Relaxed structures: PdCoO2

In PdCoO2, one Co atom in 7 was replaced by Li or Au. All runs used one cell of 28 atoms, in which the atoms and the lattice relaxed.

Li substituting for Co in PdCoO2 (R-3m), 1 in 7, spin-polarized, relaxed in r2SCAN:
{"group": "R-3", "cell": {"a": 7.461, "c": 17.714}, "sites": [["Co", "18f", 0.0492, 0.8085, 0.6667], ["Li", "3a", 0, 0, 0], ["O", "6c", 0, 0, 0.3873], ["O", "18f", 0.0469, 0.8092, 0.2789], ["O", "18f", 0.0494, 0.801, 0.0554], ["Pd", "3b", 0, 0, 0.5], ["Pd", "18f", 0.0473, 0.8034, 0.1659]]}

Li substituting for Co in PdCoO2 (R-3m), 1 in 7, spin-polarized, relaxed in PBEsol (doubtful):
{"group": "R-3", "cell": {"a": 7.431, "c": 17.615}, "sites": [["Co", "18f", 0.0495, 0.8085, 0.6667], ["Li", "3a", 0, 0, 0], ["O", "6c", 0, 0, 0.3872], ["O", "18f", 0.0472, 0.8094, 0.2789], ["O", "18f", 0.0495, 0.8011, 0.0555], ["Pd", "3b", 0, 0, 0.5], ["Pd", "18f", 0.0475, 0.8038, 0.1661]]}

Li substituting for Co in PdCoO2 (R-3m), 1 in 7, spin-polarized, relaxed in r2SCAN+rVV10:
{"group": "R-3", "cell": {"a": 7.426, "c": 17.69}, "sites": [["Co", "18f", 0.0493, 0.2409, 0.6667], ["Li", "3a", 0, 0, 0], ["O", "6c", 0, 0, 0.3874], ["O", "18f", 0.047, 0.2376, 0.2788], ["O", "18f", 0.0493, 0.2477, 0.0555], ["Pd", "3b", 0, 0, 0.5], ["Pd", "18f", 0.0473, 0.2435, 0.166]]}

Au substituting for Co in PdCoO2 (R-3m), 1 in 7, relaxed in r2SCAN:
{"group": "R-3", "cell": {"a": 7.621, "c": 17.908}, "sites": [["Au", "3a", 0, 0, 0], ["Co", "18f", 0.0426, 0.2311, 0.6665], ["O", "6c", 0, 0, 0.3875], ["O", "18f", 0.0466, 0.2369, 0.2802], ["O", "18f", 0.0512, 0.2601, 0.0566], ["Pd", "3b", 0, 0, 0.5], ["Pd", "18f", 0.047, 0.2451, 0.168]]}

Au substituting for Co in PdCoO2 (R-3m), 1 in 7, relaxed in PBEsol:
{"group": "R-3", "cell": {"a": 7.594, "c": 17.767}, "sites": [["Au", "3a", 0, 0, 0], ["Co", "18f", 0.0426, 0.231, 0.6665], ["O", "6c", 0, 0, 0.3876], ["O", "18f", 0.0467, 0.237, 0.28], ["O", "18f", 0.0514, 0.2605, 0.0567], ["Pd", "3b", 0, 0, 0.5], ["Pd", "18f", 0.0472, 0.2443, 0.168]]}

Au substituting for Co in PdCoO2 (R-3m), 1 in 7, relaxed in r2SCAN+rVV10:
{"group": "R-3", "cell": {"a": 7.586, "c": 17.882}, "sites": [["Au", "3a", 0, 0, 0], ["Co", "18f", 0.0426, 0.8115, 0.6664], ["O", "6c", 0, 0, 0.3877], ["O", "18f", 0.0465, 0.8096, 0.28], ["O", "18f", 0.0513, 0.7911, 0.0568], ["Pd", "3b", 0, 0, 0.5], ["Pd", "18f", 0.0469, 0.8023, 0.168]]}
